Relaxed structures: ScNbO4

In ScNbO4, every Sc atom was replaced by Y, In or Lu. Each began in the structure of ScNbO4, and the atoms and the lattice relaxed within its symmetry.

LuNbO4 (P-4m2), held on the lattice of ScNbO4, relaxed in PBEsol (VASP):
{"group": "P-4m2", "cell": {"a": 3.482, "c": 5.159}, "sites": [["Lu", "1c", 0.5, 0.5, 0.5], ["Nb", "1a", 0, 0, 0], ["O", "2g", 0, 0.5, 0.1891], ["O", "2g", 0, 0.5, 0.7291]]}
